Relaxed structures: Cu2ZnSnS4

In Cu2ZnSnS4, one Zn atom in 4 was replaced by Ca or Zr. All runs used one cell of 32 atoms, in which the atoms and the lattice relaxed.

Ca substituting for Zn in Cu2ZnSnS4 (I-42m), 1 in 4, relaxed in r2SCAN (VASP):
{"group": "I-4m2", "cell": {"a": 7.77, "c": 21.641}, "sites": [["Ca", "2a", 0, 0, 0], ["Cu", "16j", 0.2404, 0.2468, 0.627], ["S", "8i", 0, 0.2447, 0.5649], ["S", "8i", 0, 0.2507, 0.3133], ["S", "8i", 0, 0.2607, 0.8175], ["S", "8i", 0, 0.2657, 0.0761], ["Sn", "4e", 0, 0, 0.2462], ["Sn", "4f", 0, 0.5, 0.0032], ["Zn", "2b", 0, 0, 0.5], ["Zn", "2c", 0, 0.5, 0.25], ["Zn", "2d", 0, 0.5, 0.75]]}

Ca substituting for Zn in Cu2ZnSnS4 (I-42m), 1 in 4, relaxed in PBEsol (GPAW):
{"group": "I-4m2", "cell": {"a": 7.731, "c": 21.494}, "sites": [["Ca", "2a", 0, 0, 0], ["Cu", "16j", 0.2409, 0.2467, 0.6271], ["S", "8i", 0, 0.2429, 0.5657], ["S", "8i", 0, 0.2522, 0.314], ["S", "8i", 0, 0.2623, 0.8181], ["S", "8i", 0, 0.2646, 0.0767], ["Sn", "4e", 0, 0, 0.2461], ["Sn", "4f", 0, 0.5, 0.0029], ["Zn", "2b", 0, 0, 0.5], ["Zn", "2c", 0, 0.5, 0.25], ["Zn", "2d", 0, 0.5, 0.75]]}

Zr substituting for Zn in Cu2ZnSnS4 (I-42m), 1 in 4, relaxed in r2SCAN (VASP):
{"group": "I-4m2", "cell": {"a": 7.779, "c": 21.626}, "sites": [["Cu", "16j", 0.2442, 0.2502, 0.6269], ["S", "8i", 0, 0.2333, 0.5687], ["S", "8i", 0, 0.2383, 0.0726], ["S", "8i", 0, 0.2576, 0.815], ["S", "8i", 0, 0.2586, 0.3156], ["Sn", "4e", 0, 0, 0.2506], ["Sn", "4f", 0, 0.5, 0.5018], ["Zn", "2b", 0, 0, 0.5], ["Zn", "2c", 0, 0.5, 0.25], ["Zn", "2d", 0, 0.5, 0.75], ["Zr", "2a", 0, 0, 0]]}

Zr substituting for Zn in Cu2ZnSnS4 (I-42m), 1 in 4, relaxed in PBEsol (GPAW):
{"group": "I-4m2", "cell": {"a": 7.739, "c": 21.427}, "sites": [["Cu", "16j", 0.2444, 0.2505, 0.627], ["S", "8i", 0, 0.2339, 0.5687], ["S", "8i", 0, 0.2383, 0.0728], ["S", "8i", 0, 0.2601, 0.8159], ["S", "8i", 0, 0.2615, 0.3168], ["Sn", "4e", 0, 0, 0.2508], ["Sn", "4f", 0, 0.5, 0.5011], ["Zn", "2b", 0, 0, 0.5], ["Zn", "2c", 0, 0.5, 0.25], ["Zn", "2d", 0, 0.5, 0.75], ["Zr", "2a", 0, 0, 0]]}
